Relaxed structures: HfTiN2

One point defect at a time was put into HfTiN2: N vacancy (next to 4 Hf and 2 Ti); Hf vacancy; Ti-on-Hf antisite. The perfect cell has 32 atoms. Its lattice was held, and the atoms relaxed.

A neutral N vacancy (next to 4 Hf and 2 Ti) in HfTiN2 (P4/mmm), 32-atom cell, relaxed in PBE (VASP):
{"group": "I4/mmm", "cell": {"a": 8.842, "c": 8.812}, "sites": [["Hf", "8i", 0, 0.2499, 0], ["Hf", "8j", 0, 0.2529, 0.5], ["N", "2a", 0, 0, 0], ["N", "4c", 0, 0.5, 0], ["N", "8h", 0.2497, 0.2497, 0], ["N", "16n", 0, 0.25, 0.2497], ["Ti", "4d", 0, 0.5, 0.25], ["Ti", "4e", 0, 0, 0.2447], ["Ti", "8f", 0.25, 0.25, 0.25]]}

A neutral Hf vacancy in HfTiN2 (P4/mmm), 32-atom cell, relaxed in PBE (VASP):
{"group": "I4/mmm", "cell": {"a": 8.842, "c": 8.812}, "sites": [["Hf", "2b", 0, 0, 0.5], ["Hf", "4c", 0, 0.5, 0], ["Hf", "8h", 0.2436, 0.2436, 0], ["N", "4d", 0, 0.5, 0.25], ["N", "4e", 0, 0, 0.2496], ["N", "8f", 0.25, 0.25, 0.25], ["N", "8i", 0, 0.2543, 0], ["N", "8j", 0, 0.2504, 0.5], ["Ti", "16n", 0, 0.2385, 0.2449]]}

A neutral Ti-on-Hf antisite in HfTiN2 (P4/mmm), 32-atom cell, relaxed in PBE (VASP):
{"group": "I4/mmm", "cell": {"a": 8.842, "c": 8.812}, "sites": [["Hf", "2b", 0, 0, 0.5], ["Hf", "4c", 0, 0.5, 0], ["Hf", "8h", 0.2482, 0.2482, 0], ["N", "4d", 0, 0.5, 0.25], ["N", "4e", 0, 0, 0.247], ["N", "8f", 0.25, 0.25, 0.25], ["N", "8i", 0, 0.2477, 0], ["N", "8j", 0, 0.2501, 0.5], ["Ti", "2a", 0, 0, 0], ["Ti", "16n", 0, 0.245, 0.2473]]}
